Relaxed structures: BaLaNO

One point defect at a time was put into BaLaNO: La vacancy; N interstitial. The perfect cell has 32 atoms. Its lattice was held, and the atoms relaxed.

A neutral La vacancy in BaLaNO (Pca21), 32-atom cell, spin-polarized, relaxed in HSE06:
31
Lattice="-7.3432 0 -6.0192 7.3432 0 -6.0192 0 -8.5326 -6.0192" pbc="T T T"
La -0.577 -5.233 -15.051
O 0.507 -7.272 -14.674
Ba 0.616 -7.306 -12.012
La -2.972 -5.377 -11.996
La 4.264 -5.23 -11.992
La 0.605 -3.259 -11.766
O 3.228 -7.328 -11.627
O -4.238 -7.303 -11.531
O -0.471 -1.203 -11.373
N -0.753 -5.215 -11.26
N 2.994 -3.403 -11.228
N 0.739 -3.376 -9.054
Ba 3.056 -7.406 -9.039
La -4.381 -3.253 -9.029
Ba -4.269 -7.41 -8.933
La -0.686 -5.352 -8.909
La 3.17 -3.263 -8.886
Ba -0.624 -1.137 -8.659
O 0.481 -7.427 -8.632
O -3.272 -1.216 -8.643
O 4.278 -1.187 -8.621
N 4.493 -5.242 -8.378
N -3.036 -5.116 -8.374
N -6.615 -3.384 -8.226
Ba 0.607 -7.562 -5.973
Ba -3.208 -1.094 -5.978
Ba 4.416 -1.047 -5.965
O -0.81 -0.749 -5.799
N -0.84 -5.405 -5.513
N 3.213 -3.289 -5.496
Ba -0.541 -1.217 -3.283

A neutral La vacancy in BaLaNO (Pca21), 32-atom cell, spin-polarized, relaxed in PBEsol:
31
Lattice="-7.383 0 -5.7931 7.383 0 -5.7931 0 -8.552 -5.7931" pbc="T T T"
La -0.594 -5.256 -14.609
O 0.486 -7.294 -14.229
Ba 0.582 -7.324 -11.512
La -2.924 -5.328 -11.474
La 4.25 -5.207 -11.502
La 0.626 -3.301 -11.26
O 3.169 -7.295 -11.224
O -4.211 -7.293 -11.101
O -0.446 -1.24 -11.001
N -0.695 -5.234 -10.789
N 3.027 -3.377 -10.791
N 0.737 -3.413 -8.78
La -4.385 -3.27 -8.829
Ba 3.072 -7.411 -8.644
Ba -4.301 -7.409 -8.53
O 0.507 -7.428 -8.352
La -0.608 -5.298 -8.39
La 3.09 -3.277 -8.357
O -3.284 -1.229 -8.429
Ba -0.619 -1.188 -8.289
O 4.24 -1.196 -8.318
N -3.043 -5.071 -8.159
N 4.522 -5.214 -8.137
N -6.638 -3.43 -7.983
Ba 0.64 -7.589 -5.667
Ba -3.262 -1.084 -5.708
Ba 4.476 -1.022 -5.658
O -0.862 -0.764 -5.548
N -0.942 -5.574 -5.385
N 3.355 -3.354 -5.434
Ba -0.596 -1.2 -3.072

A neutral La vacancy in BaLaNO (Pca21), 32-atom cell, spin-polarized, relaxed in r2SCAN:
31
Lattice="-7.5235 0 -5.7186 7.5235 0 -5.7186 0 -8.7041 -5.7186" pbc="T T T"
La -0.614 -5.372 -14.339
O 0.492 -7.445 -14.054
Ba -6.862 -7.746 -11.262
Ba 0.623 -7.505 -11.276
La -2.991 -5.357 -11.296
La 4.368 -5.292 -11.298
O 3.272 -7.425 -11.095
La 0.615 -3.381 -11.124
O -4.281 -7.378 -11.044
O -0.491 -1.268 -11.01
N -0.759 -5.39 -10.763
N 3.096 -3.437 -10.802
N 0.719 -3.462 -8.7
La -4.458 -3.318 -8.572
Ba -4.385 -7.516 -8.378
Ba 3.147 -7.529 -8.441
O 0.524 -7.548 -8.267
La -0.652 -5.423 -8.277
La 3.148 -3.314 -8.301
O -3.329 -1.252 -8.322
O 4.294 -1.216 -8.272
N 4.604 -5.265 -8.094
N -3.1 -5.167 -8.092
Ba -0.634 -1.218 -8.13
N -6.777 -3.511 -7.819
Ba -3.283 -1.071 -5.54
Ba 4.533 -1.05 -5.537
O -0.842 -0.823 -5.465
N -0.921 -5.644 -5.419
N 3.37 -3.368 -5.415
Ba -0.591 -1.249 -2.935

A neutral N interstitial in BaLaNO (Pca21), 32-atom cell, spin-polarized, relaxed in HSE06:
33
Lattice="-7.3432 0 -6.0192 7.3432 0 -6.0192 0 -8.5326 -6.0192" pbc="T T T"
La -0.755 -5.303 -15.009
O 0.406 -7.353 -14.586
La 4.292 -5.303 -12.093
La 0.48 -3.202 -12.108
Ba 0.548 -7.381 -11.996
La -3.105 -5.282 -11.899
O -0.561 -1.163 -11.655
O -4.227 -7.377 -11.586
O 3.11 -7.286 -11.644
N -0.722 -5.129 -11.424
N 2.88 -3.352 -11.167
Ba -4.374 -7.465 -8.968
Ba 3.007 -7.381 -9.004
La -0.647 -5.253 -9.013
Ba -0.635 -1.152 -8.989
La -4.379 -3.288 -8.923
La 2.965 -3.284 -8.761
O -3.2 -1.17 -8.688
O 0.459 -7.324 -8.618
N -2.989 -5.291 -8.518
N -6.826 -3.353 -8.522
O 4.072 -1.227 -8.474
N 4.284 -5.217 -8.269
N 0.626 -3.351 -8.257
N -4.419 -3.293 -6.458
Ba 0.566 -7.386 -6.003
Ba -3.085 -1.043 -6.038
La 0.537 -3.258 -5.879
Ba 4.201 -1.107 -5.863
O -0.596 -1.143 -5.581
N -0.791 -5.228 -5.391
N 2.896 -3.352 -5.44
Ba -0.736 -1.084 -2.964

A neutral N interstitial in BaLaNO (Pca21), 32-atom cell, spin-polarized, relaxed in PBEsol:
33
Lattice="-7.383 0 -5.7931 7.383 0 -5.7931 0 -8.552 -5.7931" pbc="T T T"
La -0.749 -5.324 -14.399
O 0.423 -7.367 -14.077
La 4.301 -5.303 -11.582
La 0.502 -3.204 -11.601
Ba 0.558 -7.407 -11.486
La -3.111 -5.325 -11.417
O 3.129 -7.3 -11.272
O -0.573 -1.169 -11.267
O -4.258 -7.406 -11.208
N -0.718 -5.146 -11.053
N 2.889 -3.365 -10.718
Ba -4.399 -7.483 -8.574
Ba 3.022 -7.411 -8.604
La -0.653 -5.264 -8.633
La -4.392 -3.279 -8.62
Ba -0.658 -1.14 -8.581
O -3.223 -1.18 -8.394
O 0.465 -7.334 -8.331
N -3.018 -5.287 -8.257
N -6.843 -3.349 -8.268
La 2.981 -3.284 -8.329
O 4.12 -1.215 -8.206
N 4.316 -5.251 -7.999
N 0.6 -3.346 -7.979
N -4.454 -3.314 -6.233
Ba 0.571 -7.413 -5.719
Ba -3.13 -1.085 -5.711
La 0.52 -3.253 -5.614
Ba 4.248 -1.082 -5.605
N 2.921 -3.355 -5.402
O -0.617 -1.139 -5.434
N -0.79 -5.245 -5.232
Ba -0.732 -1.073 -2.801

A neutral N interstitial in BaLaNO (Pca21), 32-atom cell, spin-polarized, relaxed in r2SCAN:
33
Lattice="-7.5235 0 -5.7186 7.5235 0 -5.7186 0 -8.7041 -5.7186" pbc="T T T"
La -0.764 -5.405 -14.174
O 0.435 -7.485 -13.955
La 4.376 -5.39 -11.401
La 0.525 -3.26 -11.419
Ba 0.578 -7.542 -11.286
O 3.202 -7.435 -11.187
La -3.155 -5.429 -11.235
O -0.581 -1.194 -11.177
O -4.334 -7.543 -11.129
N -0.715 -5.231 -10.968
N 2.932 -3.452 -10.549
La -0.667 -5.348 -8.491
La -4.476 -3.338 -8.524
Ba -4.481 -7.61 -8.41
Ba 3.083 -7.55 -8.423
Ba -0.683 -1.152 -8.402
O 0.476 -7.451 -8.264
O -3.292 -1.218 -8.337
N -3.074 -5.37 -8.214
N -6.966 -3.403 -8.207
O 4.203 -1.24 -8.179
La 3.033 -3.35 -8.144
N 4.409 -5.354 -7.917
N 0.598 -3.402 -7.901
N -4.536 -3.38 -6.133
Ba 0.579 -7.54 -5.578
Ba -3.209 -1.123 -5.551
La 0.514 -3.311 -5.511
Ba 4.344 -1.092 -5.5
N 2.974 -3.425 -5.394
O -0.645 -1.159 -5.426
N -0.827 -5.326 -5.212
Ba -0.738 -1.081 -2.714
